Crystal record: MnIrTe (F-43m)

This crystal was modelled from MnRhTe (F-43m) by replacing Rh by Ir.

How was it computed?
PBEsol: plane-wave DFT (our DFT code), gave the structure
HSE06: hybrid DFT (our DFT code), relaxed for itself
MACE-MPA-0: machine-learned potential, relaxed for itself

Computing times, on virtual CPUs of a shared AMD EPYC server
Method | k-points | One run
PBEsol (our DFT code) | 11×11×11 | 36 s on 1 CPU
r2SCAN (our DFT code) | 11×11×11 | 28 s on 1 CPU
TM (VASP) | 11×11×11 | not given
HSE06 (our DFT code) | 9×9×9 | 74 s on 8 CPUs
RPA@PBEsol (VASP) | n/a | not given
MACE-MPA-0 | n/a | under 1 s on 1 CPU
PBEsol+DMFT (w2dynamics) | 18×18×18 | not given
One run is the wall time to compute the 3-atom cell from scratch, at fixed geometry with those k-points, plus any analysis of its bands, orbitals and charges, which differs between methods. The RPA's time for a cell covers about twenty starts of its program, on the primitive cell and several k-meshes, which count as one run. DMFT's k-points and times are for primitive cells, which can have fewer atoms, and one run covers its bands and all the iterations of its loop.

The formation energy's elemental references include antiferromagnetic fcc Mn. HSE06 tends to make a metal's bands too wide and its moments too large, so a GGA is often nearer to measurement. The density of states is a broadened average over interpolated bands, and can be 20% or more from the value at the Fermi level itself. Bulk MnIrTe was computed with parallel spins. At its relaxed geometry under PBEsol, the lower of two antiparallel starts ends about 80 meV per magnetic atom higher, and no other order was tried.

What does the calculation predict?
Property | PBEsol | HSE06 | MACE-MPA-0
Formation energy (eV/atom) | 0.024 | −0.364 | −0.086
Spin moment per atom (μB) | 1.33 | 1.37 | n/a
Volume per atom (Å³) | 18.89 | 19.54 | 19.25
Bulk modulus (GPa) | 145 | 125 | 124
Density of states at E_F (states/eV per atom) | 0.43 | 0.38 | n/a
Shear modulus (GPa) | 30 | 35 | 33

It has no band gap in PBEsol, and the states at the Fermi level are mainly Ir d and Mn d. It has none in HSE06 either. LDA in the program VASP disagrees on the formation energy, giving 0.154 eV/atom. Dynamical mean-field theory (PBEsol+DMFT in w2dynamics; U = 6 eV and J = 0.76 eV on Mn d; a static U of 2 eV on Te p) describes the paramagnet at 600 K. Such results depend on U and J, and some true Mott insulators stay metals. The paramagnet is a bad metal, in which d electrons of Mn scatter too strongly to form quasiparticles, so it has no mass enhancement. It has unscreened d moments of up to 3.8 μB.

What is known of its stability?
At 0 K, PBEsol finds no imaginary vibration at the zone centre. In PBEsol it is unstable against its elements. The RPA's numerical error is about 5 meV per atom in a crystal with a clear gap and 15 in one without (40 in a magnetic metal), or at times three times that, so it doesn't resolve smaller differences. Its formation energies count from magnetic elements whose own energies can be 0.1 to 0.2 eV per atom off. In RPA@PBEsol (VASP), at the PBEsol geometry and so with some strain energy, this crystal's formation energy from the elements is −0.163 eV/atom.

Where are the atoms?
{"space_group": "F-43m (No. 216)", "abc_angstrom": [6.097, 6.097, 6.097], "angles": [90, 90, 90], "sites": [["Mn", "4a", 0, 0, 0], ["Ir", "4c", 0.25, 0.25, 0.25], ["Te", "4b", 0, 0, 0.5]]}